Relaxed structures: PbO2

Films of PbO2 were cut with (001), (100) or (110) faces. Each has the bulk's composition, and bare surfaces. The in-plane lattice was held at the bulk's, and all atoms relaxed.

PbO2 (C2/m), relaxed in r2SCAN+rVV10:
{"group": "C2/m", "cell": {"a": 15.501, "b": 3.398, "c": 4.874, "beta": 97.76}, "sites": [["O", "4i", 0.0743, 0.5, 0.8756], ["O", "4i", 0.0878, 0, 0.3781], ["O", "4i", 0.242, 0, 0.7325], ["Pb", "2a", 0, 0, 0], ["Pb", "4i", 0.1615, 0.5, 0.5694]]}

The (001) surface of PbO2 (C2/m), 8.4 Å film, relaxed in r2SCAN:
15
Lattice="3.396 0 0 -1.698 7.7911 0 0 0 20.2176" pbc="T T F"
O 1.698 4.076 6.494
O 0 1.074 6.58
Pb 1.698 1.918 7.489
Pb 0 4.863 7.62
O 1.698 6.01 8.376
O 0 3.005 8.586
O 1.698 0.63 9.278
Pb 1.698 7.361 10.109
O 0 6.3 10.94
O 1.698 3.925 11.631
O 0 0.92 11.842
Pb 1.698 2.067 12.597
Pb 0 5.012 12.728
O 1.698 5.856 13.638
O 0 2.854 13.724

The (001) surface of PbO2 (C2/m), 8.4 Å film, relaxed in PBEsol:
15
Lattice="3.3972 0 0 -1.6986 7.7952 0 0 0 20.2176" pbc="T T F"
O 1.699 4.102 6.502
O 0 1.122 6.652
Pb 1.699 1.982 7.56
Pb 0 4.918 7.62
O 1.699 6.131 8.285
O 0 3.086 8.645
O 1.699 0.723 9.387
Pb 1.699 7.364 10.109
O 0 6.211 10.83
O 1.699 3.847 11.572
O 0 0.803 11.932
Pb 1.699 2.015 12.598
Pb 0 4.951 12.657
O 1.699 5.812 13.565
O 0 2.832 13.716

The (001) surface of PbO2 (C2/m), 8.4 Å film, relaxed in r2SCAN+rVV10:
15
Lattice="3.3983 0 0 -1.6992 7.7489 0 0 0 20.2176" pbc="T T F"
O 1.699 4.092 6.566
O 0 1.143 6.79
Pb 0 4.941 7.649
Pb 1.699 2.019 7.664
O 1.699 6.172 8.258
O 0 3.147 8.719
O 1.699 0.776 9.488
Pb 1.699 7.321 10.109
O 0 6.116 10.729
O 1.699 3.746 11.499
O 0 0.72 11.96
Pb 1.699 1.951 12.569
Pb 0 4.874 12.553
O 1.699 5.749 13.427
O 0 2.801 13.652

The (100) surface of PbO2 (C2/m), 7.8 Å film, relaxed in r2SCAN:
9
Lattice="3.396 0 0 0 5.0176 0 0 0 20.2389" pbc="T T F"
O 1.698 3.901 6.569
Pb 0 3.211 7.627
O 1.698 2.005 8.443
O 0 4.606 9.251
Pb 1.698 0.663 10.119
O 0 1.738 10.988
O 1.698 4.339 11.796
Pb 0 3.133 12.612
O 1.698 2.443 13.67

The (100) surface of PbO2 (C2/m), 7.8 Å film, relaxed in PBEsol:
9
Lattice="3.3972 0 0 0 5.0407 0 0 0 20.2389" pbc="T T F"
O 1.699 3.913 6.57
Pb 0 3.22 7.637
O 1.699 1.985 8.414
O 0 4.606 9.277
Pb 1.699 0.666 10.119
O 0 1.767 10.962
O 1.699 4.388 11.825
Pb 0 3.153 12.602
O 1.699 2.46 13.669

The (100) surface of PbO2 (C2/m), 7.8 Å film, relaxed in r2SCAN+rVV10:
9
Lattice="3.3983 0 0 0 4.8719 0 0 0 20.2389" pbc="T T F"
O 1.699 3.832 6.55
Pb 0 3.12 7.594
O 1.699 1.91 8.393
O 0 4.43 9.277
Pb 1.699 0.644 10.119
O 0 1.729 10.962
O 1.699 4.25 11.846
Pb 0 3.04 12.645
O 1.699 2.328 13.689

The (110) surface of PbO2 (C2/m), 8.8 Å film, relaxed in r2SCAN:
24
Lattice="5.0176 -0.0124 0 -0.6826 7.9448 0 0 0 21.4092" pbc="T T F"
O 1.487 4.318 6.33
O 4.166 1.467 7.045
Pb 2.736 2.862 7.045
O 0.214 7.232 7.52
Pb 1.616 5.794 7.958
O 3.315 4.405 8.415
O 1.582 2.181 8.75
Pb 0.033 0.668 8.952
O 2.679 7.28 9.238
O 1.001 5.065 9.881
Pb 2.503 3.448 10.273
O 4.143 2.07 10.473
O 0.87 0.093 10.936
Pb 1.827 6.66 11.136
O 3.329 5.043 11.528
O 1.651 2.828 12.171
Pb -0.038 1.507 12.457
O 2.747 7.927 12.659
O 1.015 5.702 12.994
Pb 2.713 4.314 13.451
O 4.116 2.875 13.89
O 0.846 0.696 14.364
Pb 1.593 7.246 14.364
O 2.842 5.79 15.079

The (110) surface of PbO2 (C2/m), 8.8 Å film, relaxed in PBEsol:
24
Lattice="5.0407 -0.0006 0 -0.667 7.9502 0 0 0 21.4092" pbc="T T F"
O 1.564 4.349 6.313
O 4.214 1.47 7.029
Pb 2.79 2.881 7.072
O 0.22 7.225 7.507
Pb 1.651 5.804 7.956
O 3.364 4.419 8.443
O 1.6 2.193 8.748
Pb 0.045 0.665 8.947
O 2.689 7.314 9.22
O 1.014 5.075 9.878
Pb 2.512 3.452 10.284
O 4.179 2.087 10.472
O 0.862 0.089 10.938
Pb 1.861 6.674 11.125
O 3.36 5.051 11.532
O 1.684 2.813 12.189
Pb -0.045 1.513 12.463
O 2.774 7.934 12.661
O 1.01 5.708 12.966
Pb 2.722 4.323 13.453
O 4.154 2.902 13.902
Pb 1.584 7.246 14.337
O 0.827 0.706 14.38
O 2.81 5.778 15.096

The (110) surface of PbO2 (C2/m), 8.8 Å film, relaxed in r2SCAN+rVV10:
24
Lattice="4.8722 -0.1247 0 -0.8407 7.8907 0 0 0 21.4092" pbc="T T F"
O 1.261 4.182 6.348
O 4.055 1.409 7.023
Pb 2.618 2.797 7.019
O -0.068 7.107 7.511
Pb 1.32 5.657 7.961
O 3.156 4.38 8.369
O 1.571 2.086 8.76
Pb -0.007 0.649 8.943
O 2.309 7.174 9.242
O 0.814 4.87 9.897
Pb 2.47 3.401 10.254
O 4.06 2.003 10.467
O 0.758 0.029 10.943
Pb 1.508 6.521 11.155
O 3.164 5.053 11.513
O 1.668 2.748 12.167
Pb -0.046 1.507 12.466
O 3.247 -0.054 12.65
O 0.822 5.542 13.04
Pb 2.658 4.266 13.448
O 4.045 2.815 13.899
O 0.764 0.623 14.386
Pb 1.359 7.126 14.39
O 2.716 5.74 15.061
